Relaxed structures: AgGaO2

In AgGaO2, one Ag atom in 7 was replaced by Ti or Sb. All runs used one cell of 28 atoms, in which the atoms and the lattice relaxed.

Ti substituting for Ag in AgGaO2 (R-3m), 1 in 7, spin-polarized, relaxed in r2SCAN (VASP):
{"group": "R-3", "cell": {"a": 7.922, "c": 18.686}, "sites": [["Ag", "18f", 0.0491, 0.8099, 0.6675], ["Ga", "3b", 0, 0, 0.5], ["Ga", "18f", 0.0475, 0.8074, 0.1662], ["O", "6c", 0, 0, 0.1056], ["O", "18f", 0.0459, 0.8124, 0.7814], ["O", "18f", 0.0484, 0.8106, 0.554], ["Ti", "3a", 0, 0, 0]]}

Ti substituting for Ag in AgGaO2 (R-3m), 1 in 7, spin-polarized, relaxed in PBEsol (VASP):
{"group": "R-3", "cell": {"a": 7.913, "c": 18.59}, "sites": [["Ag", "18f", 0.05, 0.8099, 0.6676], ["Ga", "3b", 0, 0, 0.5], ["Ga", "18f", 0.0475, 0.8069, 0.1662], ["O", "6c", 0, 0, 0.1043], ["O", "18f", 0.0458, 0.8127, 0.7811], ["O", "18f", 0.0488, 0.8108, 0.5545], ["Ti", "3a", 0, 0, 0]]}

Sb substituting for Ag in AgGaO2 (R-3m), 1 in 7, spin-polarized, relaxed in r2SCAN (VASP):
{"group": "R-3", "cell": {"a": 7.916, "c": 18.907}, "sites": [["Ag", "18f", 0.0496, 0.8104, 0.6665], ["Ga", "3b", 0, 0, 0.5], ["Ga", "18f", 0.048, 0.8085, 0.1685], ["O", "6c", 0, 0, 0.1156], ["O", "18f", 0.0475, 0.8085, 0.7795], ["O", "18f", 0.0481, 0.8103, 0.5536], ["Sb", "3a", 0, 0, 0]]}

Sb substituting for Ag in AgGaO2 (R-3m), 1 in 7, spin-polarized, relaxed in PBEsol (VASP) (doubtful):
{"group": "R-3", "cell": {"a": 7.895, "c": 18.795}, "sites": [["Ag", "18f", 0.0536, 0.8126, 0.6664], ["Ga", "3b", 0, 0, 0.5], ["Ga", "18f", 0.0479, 0.8085, 0.169], ["O", "6c", 0, 0, 0.1162], ["O", "18f", 0.0477, 0.8082, 0.7787], ["O", "18f", 0.0484, 0.8107, 0.5541], ["Sb", "3a", 0, 0, 0]]}
